MgGa2GeN4 (I-42m)

MgGa2GeN4 was modelled from MgAl2GeN4 (I-42m) by replacing Al by Ga.

We optimised the atoms and lattice with plane-wave r2SCAN in VASP, keeping the symmetry. We then ran the hybrid HSE06 (VASP) on the result.

Computing times, on virtual CPUs of a shared Intel Xeon server
Method | k-points | One run
r2SCAN (VASP) | 7×7×7 | 3.4 min on 1 CPU
revTPSS (VASP) | 7×7×7 | 5.1 min on 1 CPU
MGGAC (VASP) | 7×7×7 | 3.7 min on 1 CPU
HSE06 (VASP) | 4×4×4 | 7.9 min on 8 CPUs
DD-RSH-CAM (VASP) | 4×4×4 | 9.2 min on 8 CPUs
HSE06+BSE (VASP) | 9×9×9 | 74 min on 16 CPUs
One run is the wall time to compute the 8-atom cell from scratch, at fixed geometry with those k-points, plus any analysis of its bands, orbitals and charges, which differs between methods. One run of DD-RSH-CAM (VASP) leaves out the run for its permittivity. The time of a method with +BSE in its name includes its semilocal bands and screening, but not the run whose gap it borrows.

A mobility here is the drift mobility that phonons alone allow, with no impurities, defects or alloy disorder; a Hall mobility can be 0.6 to 2 times that. It is from the Boltzmann equation at the r2SCAN geometry, with bands fitted to a separate HSE06 run and spin–orbit coupling added. The phonons and couplings are PBEsol's, as the program for them takes no meta-GGA. The phonons are adjusted to match the speeds of sound and zone-centre vibrations of r2SCAN (VASP), and PBEsol's permittivity is lowered by a rule tuned to measured ones. In tests with r2SCAN the mobility was 0.7 to 1.2 times the highest measured one for the purest crystals (Si, Ge, GaAs and InP). Across 33 crystals this ratio was typically 1.3, as it was with PBEsol, and between 0.8 and 5 in four cases out of five. A change of under about 10% can be numerical.

The crystal is tetragonal (I-42m). Its primitive cell in POSCAR format:
MgGa2GeN4
1.0
-2.2888 2.2888 4.4134
2.2888 -2.2888 4.4134
2.2888 2.2888 -4.4134
N Mg Ga Ge
4 1 2 1
Direct
0.1421 0.6067 0
0.3933 0.3933 0.5354
0.6067 0.1421 0
0.8579 0.8579 0.4646
0 0 0
0.25 0.75 0.5
0.75 0.25 0.5
0.5 0.5 0

Property | Method and value
Band gap (eV) | r2SCAN gives 2.58, HSE06 gives 3.44
Formation energy (eV/atom) | r2SCAN gives −0.708
Volume per atom (Å³) | r2SCAN gives 11.56
Electron mobility at 300 K (mean over directions), in cm²/(V s) | r2SCAN gives 1220

In r2SCAN the gap is direct; the valence edge is mainly N p; the conduction edge is mainly N s and Ga s. Excitons were added by the Bethe-Salpeter equation (HSE06+BSE, in VASP), on r2SCAN bands moved rigidly to the gap of HSE06. The equation's k-mesh and limited bands can put its refractive index 5% off, or 10% near the absorption edge. HSE06's gap is often 1 to 3 eV too narrow in a wide-gap crystal, and about 1 eV in a thin film, which puts the excitons too low by as much, and an index up to 15% too high. In HSE06+BSE, the mean refractive index at 589 nm is 2.35.

At 0 K, r2SCAN finds no imaginary vibration at the zone centre.